Relaxed structures: Ba2TlNbO6

In Ba2TlNbO6, one Tl atom in 4 was replaced by Mg, In or Hg. All runs used one cell of 40 atoms, in which the atoms and the lattice relaxed.

Ba2TlNbO6 (I4/m), relaxed in r2SCAN (our DFT code):
{"group": "I4/m", "cell": {"a": 5.939, "c": 8.48}, "sites": [["Ba", "4d", 0, 0.5, 0.25], ["Nb", "2b", 0, 0, 0.5], ["O", "4e", 0, 0, 0.2655], ["O", "8h", 0.2035, 0.2659, 0.5], ["Tl", "2a", 0, 0, 0]]}

Ba2TlNbO6 (I4/m), relaxed in HISS (our DFT code):
{"group": "I4/m", "cell": {"a": 5.894, "c": 8.383}, "sites": [["Ba", "4d", 0, 0.5, 0.25], ["Nb", "2b", 0, 0, 0.5], ["O", "4e", 0, 0, 0.265], ["O", "8h", 0.2102, 0.2602, 0.5], ["Tl", "2a", 0, 0, 0]]}

Ba2TlNbO6 (I4/m), relaxed in optB88-vdW (CP2K):
{"group": "I4/m", "cell": {"a": 6.013, "c": 8.599}, "sites": [["Ba", "4d", 0, 0.5, 0.25], ["Nb", "2b", 0, 0, 0.5], ["O", "4e", 0, 0, 0.2664], ["O", "8h", 0.2009, 0.2662, 0.5], ["Tl", "2a", 0, 0, 0]]}

Mg substituting for Tl in Ba2TlNbO6 (I4/m), 1 in 4, spin-polarized, relaxed in r2SCAN (our DFT code):
{"group": "I4/m", "cell": {"a": 8.37, "c": 16.793}, "sites": [["Ba", "16i", 0.2458, 0.7526, 0.1221], ["Mg", "2a", 0, 0, 0], ["Nb", "4c", 0, 0.5, 0], ["Nb", "4e", 0, 0, 0.2472], ["O", "4e", 0, 0, 0.1278], ["O", "4e", 0, 0, 0.3659], ["O", "8g", 0, 0.5, 0.1177], ["O", "8h", 0.0075, 0.7401, 0], ["O", "8h", 0.0092, 0.7356, 0.5], ["O", "16i", 0.0302, 0.2351, 0.2468], ["Tl", "2b", 0, 0, 0.5], ["Tl", "4d", 0, 0.5, 0.25]]}

Mg substituting for Tl in Ba2TlNbO6 (I4/m), 1 in 4, spin-polarized, relaxed in PBEsol (our DFT code):
{"group": "I4/m", "cell": {"a": 8.309, "c": 16.753}, "sites": [["Ba", "16i", 0.2453, 0.7528, 0.1217], ["Mg", "2a", 0, 0, 0], ["Nb", "4c", 0, 0.5, 0], ["Nb", "4e", 0, 0, 0.2472], ["O", "4e", 0, 0, 0.1284], ["O", "4e", 0, 0, 0.3661], ["O", "8g", 0, 0.5, 0.1178], ["O", "8h", 0.0139, 0.7407, 0], ["O", "8h", 0.0174, 0.7356, 0.5], ["O", "16i", 0.0419, 0.2347, 0.2474], ["Tl", "2b", 0, 0, 0.5], ["Tl", "4d", 0, 0.5, 0.25]]}

In substituting for Tl in Ba2TlNbO6 (I4/m), 1 in 4, relaxed in r2SCAN (our DFT code):
{"group": "I4/m", "cell": {"a": 8.377, "c": 16.873}, "sites": [["Ba", "16i", 0.2488, 0.7502, 0.124], ["In", "2a", 0, 0, 0], ["Nb", "4c", 0, 0.5, 0], ["Nb", "4e", 0, 0, 0.2484], ["O", "4e", 0, 0, 0.129], ["O", "4e", 0, 0, 0.366], ["O", "8g", 0, 0.5, 0.1173], ["O", "8h", 0.0166, 0.7394, 0], ["O", "8h", 0.0178, 0.7354, 0.5], ["O", "16i", 0.0317, 0.2347, 0.2481], ["Tl", "2b", 0, 0, 0.5], ["Tl", "4d", 0, 0.5, 0.25]]}

In substituting for Tl in Ba2TlNbO6 (I4/m), 1 in 4, relaxed in PBEsol (our DFT code):
{"group": "I4/m", "cell": {"a": 8.318, "c": 16.841}, "sites": [["Ba", "16i", 0.2487, 0.75, 0.1239], ["In", "2a", 0, 0, 0], ["Nb", "4c", 0, 0.5, 0], ["Nb", "4e", 0, 0, 0.2484], ["O", "4e", 0, 0, 0.1292], ["O", "4e", 0, 0, 0.3659], ["O", "8g", 0, 0.5, 0.1172], ["O", "8h", 0.0269, 0.7392, 0], ["O", "8h", 0.029, 0.7352, 0.5], ["O", "16i", 0.0417, 0.2344, 0.2482], ["Tl", "2b", 0, 0, 0.5], ["Tl", "4d", 0, 0.5, 0.25]]}

In substituting for Tl in Ba2TlNbO6 (I4/m), 1 in 4, relaxed in HISS (our DFT code):
{"group": "I4/m", "cell": {"a": 8.315, "c": 16.696}, "sites": [["Ba", "16i", 0.2488, 0.7504, 0.1242], ["In", "2a", 0, 0, 0], ["Nb", "4c", 0, 0.5, 0], ["Nb", "4e", 0, 0, 0.2487], ["O", "4e", 0, 0, 0.1291], ["O", "4e", 0, 0, 0.3664], ["O", "8g", 0, 0.5, 0.1175], ["O", "8h", 0.0121, 0.7391, 0], ["O", "8h", 0.0128, 0.7357, 0.5], ["O", "16i", 0.0246, 0.2353, 0.2482], ["Tl", "2b", 0, 0, 0.5], ["Tl", "4d", 0, 0.5, 0.25]]}

In substituting for Tl in Ba2TlNbO6 (I4/m), 1 in 4, relaxed in HSE06 (our DFT code):
{"group": "I4/m", "cell": {"a": 8.348, "c": 16.803}, "sites": [["Ba", "16i", 0.2486, 0.7505, 0.1241], ["In", "2a", 0, 0, 0], ["Nb", "4c", 0, 0.5, 0], ["Nb", "4e", 0, 0, 0.2486], ["O", "4e", 0, 0, 0.1292], ["O", "4e", 0, 0, 0.366], ["O", "8g", 0, 0.5, 0.1172], ["O", "8h", 0.0169, 0.7388, 0], ["O", "8h", 0.018, 0.7353, 0.5], ["O", "16i", 0.0308, 0.2347, 0.2481], ["Tl", "2b", 0, 0, 0.5], ["Tl", "4d", 0, 0.5, 0.25]]}

Hg substituting for Tl in Ba2TlNbO6 (I4/m), 1 in 4, relaxed in r2SCAN (our DFT code):
{"group": "I4/m", "cell": {"a": 8.356, "c": 17.147}, "sites": [["Ba", "16i", 0.2478, 0.2505, 0.1251], ["Hg", "2a", 0, 0, 0], ["Nb", "4c", 0, 0.5, 0], ["Nb", "4e", 0, 0, 0.2514], ["O", "4e", 0, 0, 0.1391], ["O", "4e", 0, 0, 0.3697], ["O", "8g", 0, 0.5, 0.1161], ["O", "8h", 0.0304, 0.7376, 0], ["O", "8h", 0.0307, 0.7337, 0.5], ["O", "16i", 0.0349, 0.236, 0.2532], ["Tl", "2b", 0, 0, 0.5], ["Tl", "4d", 0, 0.5, 0.25]]}

Hg substituting for Tl in Ba2TlNbO6 (I4/m), 1 in 4, relaxed in PBEsol (our DFT code):
{"group": "I4/m", "cell": {"a": 8.292, "c": 17.108}, "sites": [["Ba", "16i", 0.2472, 0.2505, 0.1251], ["Hg", "2a", 0, 0, 0], ["Nb", "4c", 0, 0.5, 0], ["Nb", "4e", 0, 0, 0.2515], ["O", "4e", 0, 0, 0.1387], ["O", "4e", 0, 0, 0.3693], ["O", "8g", 0, 0.5, 0.116], ["O", "8h", 0.0381, 0.7376, 0], ["O", "8h", 0.0389, 0.7337, 0.5], ["O", "16i", 0.0436, 0.2356, 0.253], ["Tl", "2b", 0, 0, 0.5], ["Tl", "4d", 0, 0.5, 0.25]]}

Hg substituting for Tl in Ba2TlNbO6 (I4/m), 1 in 4, relaxed in optB88-vdW (CP2K):
{"group": "I4/m", "cell": {"a": 8.477, "c": 17.328}, "sites": [["Ba", "16i", 0.2481, 0.2503, 0.1249], ["Hg", "2a", 0, 0, 0], ["Nb", "4c", 0, 0.5, 0], ["Nb", "4e", 0, 0, 0.2509], ["O", "4e", 0, 0, 0.1384], ["O", "4e", 0, 0, 0.3689], ["O", "8g", 0, 0.5, 0.1159], ["O", "8h", 0.0296, 0.7328, 0.5], ["O", "8h", 0.0298, 0.7355, 0], ["O", "16i", 0.0369, 0.2344, 0.2524], ["Tl", "2b", 0, 0, 0.5], ["Tl", "4d", 0, 0.5, 0.25]]}
